Relaxed structures: TiMoRh3Co3

In TiMoRh3Co3, one Co atom in 12 (next to 4 Co, 4 Mo and 4 Rh) was replaced by Cu, Ru or Pd. All runs used one cell of 32 atoms, in which the atoms and the lattice relaxed.

TiMoRh3Co3 (P4mm), relaxed in r2SCAN:
{"group": "P4mm", "cell": {"a": 3.704, "c": 7.36}, "sites": [["Co", "1b", 0.5, 0.5, 0.4889], ["Co", "2c", 0, 0.5, 0.2615], ["Mo", "1a", 0, 0, 0.4852], ["Rh", "1b", 0.5, 0.5, 0.0124], ["Rh", "2c", 0, 0.5, 0.7395], ["Ti", "1a", 0, 0, 0.0115]]}

Ru substituting for Co (next to 4 Co, 4 Mo and 4 Rh) in TiMoRh3Co3 (P4mm), 1 in 12, relaxed in PBEsol:
{"group": "I4mm", "cell": {"a": 7.395, "c": 14.711}, "sites": [["Co", "2a", 0, 0, 0.0057], ["Co", "4b", 0, 0.5, 0.0051], ["Co", "8d", 0, 0.2501, 0.1198], ["Co", "8d", 0, 0.2551, 0.6209], ["Mo", "8c", 0.2475, 0.2475, 0.0072], ["Rh", "2a", 0, 0, 0.2436], ["Rh", "2a", 0, 0, 0.7441], ["Rh", "4b", 0, 0.5, 0.2441], ["Rh", "8d", 0, 0.2496, 0.8794], ["Rh", "8d", 0, 0.252, 0.3786], ["Ru", "2a", 0, 0, 0.5077], ["Ti", "8c", 0.2498, 0.2498, 0.2443]]}

Ru substituting for Co (next to 4 Co, 4 Mo and 4 Rh) in TiMoRh3Co3 (P4mm), 1 in 12, relaxed in r2SCAN:
{"group": "I4mm", "cell": {"a": 7.426, "c": 14.791}, "sites": [["Co", "2a", 0, 0, 0.5058], ["Co", "4b", 0, 0.5, 0.0051], ["Co", "8d", 0, 0.2501, 0.6194], ["Co", "8d", 0, 0.2551, 0.1208], ["Mo", "8c", 0.2478, 0.2478, 0.5072], ["Rh", "2a", 0, 0, 0.2441], ["Rh", "2a", 0, 0, 0.7433], ["Rh", "4b", 0, 0.5, 0.244], ["Rh", "8d", 0, 0.2496, 0.3799], ["Rh", "8d", 0, 0.252, 0.8786], ["Ru", "2a", 0, 0, 0.0076], ["Ti", "8c", 0.2498, 0.2498, 0.7444]]}
